Relaxed structures: Cu2HgSnS2Se2

One point defect at a time was put into Cu2HgSnS2Se2: Hg vacancy; Sn-on-Hg antisite. The perfect cell has 32 atoms. Its lattice was held, and the atoms relaxed.

A neutral Hg vacancy in Cu2HgSnS2Se2 (C2), 32-atom cell, relaxed in r2SCAN:
{"group": "C2", "cell": {"a": 11.463, "b": 11.431, "c": 12.549, "beta": 116.71}, "sites": [["Cu", "4c", 0.1303, 0.7569, 0.7414], ["Cu", "4c", 0.1373, 0.9943, 0.2598], ["Cu", "4c", 0.1405, 0.2469, 0.7434], ["Cu", "4c", 0.145, 0.5025, 0.2551], ["Hg", "2a", 0, 0.2511, 0], ["Hg", "2a", 0, 0.7516, 0], ["Hg", "2b", 0, 0.5026, 0.5], ["S", "4c", 0.1894, 0.1217, 0.6304], ["S", "4c", 0.1988, 0.8776, 0.1432], ["S", "4c", 0.1994, 0.3786, 0.1388], ["S", "4c", 0.1997, 0.6293, 0.6372], ["Se", "4c", 0.055, 0.88, 0.3731], ["Se", "4c", 0.0552, 0.6211, 0.852], ["Se", "4c", 0.0578, 0.1192, 0.8551], ["Se", "4c", 0.0595, 0.3671, 0.3577], ["Sn", "4c", 0.2449, 0.7439, 0.4906], ["Sn", "4c", 0.2495, 0.4943, 0.9973]]}

A neutral Hg vacancy in Cu2HgSnS2Se2 (C2), 32-atom cell, relaxed in PBEsol:
{"group": "C2", "cell": {"a": 11.363, "b": 11.319, "c": 12.475, "beta": 116.64}, "sites": [["Cu", "4c", 0.1309, 0.7567, 0.7415], ["Cu", "4c", 0.1366, 0.9946, 0.2595], ["Cu", "4c", 0.1411, 0.2467, 0.7439], ["Cu", "4c", 0.1442, 0.5023, 0.2546], ["Hg", "2a", 0, 0.2515, 0], ["Hg", "2a", 0, 0.7516, 0], ["Hg", "2b", 0, 0.5032, 0.5], ["S", "4c", 0.1879, 0.1195, 0.631], ["S", "4c", 0.1978, 0.8763, 0.1454], ["S", "4c", 0.199, 0.3774, 0.1408], ["S", "4c", 0.1996, 0.6282, 0.6387], ["Se", "4c", 0.0525, 0.8822, 0.3729], ["Se", "4c", 0.0533, 0.6225, 0.8496], ["Se", "4c", 0.056, 0.1206, 0.853], ["Se", "4c", 0.0575, 0.3679, 0.356], ["Sn", "4c", 0.2448, 0.7439, 0.4902], ["Sn", "4c", 0.2495, 0.494, 0.997]]}

A neutral Sn-on-Hg antisite in Cu2HgSnS2Se2 (C2), 32-atom cell, relaxed in r2SCAN:
32
Lattice="2.5734 5.7155 -5.121 -2.5734 5.7155 5.121 12.549 0 -0.0055" pbc="T T T"
Cu 5.043 5.732 -3.712
S 3.305 7.092 -3.131
S 9.636 4.166 -2.669
Sn 13.838 5.782 -2.625
Sn 7.554 2.895 -2.46
S 5.56 4.271 -2.031
S 11.859 7.133 -2.035
Cu 3.878 8.595 -1.503
Cu 3.864 2.863 -1.444
Cu 10.142 5.878 -1.275
Se 2.101 4.375 -0.654
Se 8.323 7.307 -0.562
Se 2.146 10.047 -0.572
Se 8.272 1.411 -0.498
Hg 0 2.887 0
Hg 6.274 5.682 -0.003
Hg 0 8.586 0
Sn 6.274 10.942 -0.003
Se 4.277 1.411 0.493
Se 10.448 4.375 0.648
Se 4.226 7.307 0.557
Se 10.403 10.047 0.566
Cu 2.407 5.878 1.269
Cu 8.685 2.863 1.438
Cu 8.671 8.595 1.497
S 6.989 4.271 2.026
S 0.69 7.133 2.029
Sn 4.995 2.895 2.455
Sn -1.289 5.782 2.619
S 2.913 4.166 2.663
S 9.244 7.092 3.126
Cu 7.506 5.732 3.707

A neutral Sn-on-Hg antisite in Cu2HgSnS2Se2 (C2), 32-atom cell, relaxed in PBEsol:
32
Lattice="2.5516 5.6597 -5.076 -2.5516 5.6597 5.076 12.4753 0 0.0108" pbc="T T T"
Cu 5.007 5.678 -3.674
S 3.307 7.038 -3.099
S 9.587 4.142 -2.63
Sn 13.759 5.717 -2.582
Sn 7.49 2.861 -2.428
S 5.491 4.243 -2.001
S 11.774 7.084 -2.011
Cu 3.857 8.527 -1.488
Cu 3.831 2.84 -1.408
Cu 10.082 5.84 -1.255
Se 2.096 4.323 -0.604
Se 8.236 1.374 -0.465
Se 8.282 7.231 -0.516
Se 2.142 9.936 -0.541
Hg 0 2.834 0
Hg 6.238 5.619 0.005
Hg 0 8.487 0
Sn 6.238 10.799 0.005
Se 4.24 1.374 0.476
Se 4.193 7.231 0.527
Se 10.379 4.323 0.615
Se 10.334 9.936 0.552
Cu 2.394 5.84 1.265
Cu 8.645 2.84 1.418
Cu 8.618 8.527 1.499
S 6.984 4.243 2.012
S 0.701 7.084 2.021
Sn 4.986 2.861 2.439
S 2.889 4.142 2.641
Sn -1.284 5.717 2.593
S 9.168 7.038 3.109
Cu 7.468 5.678 3.685
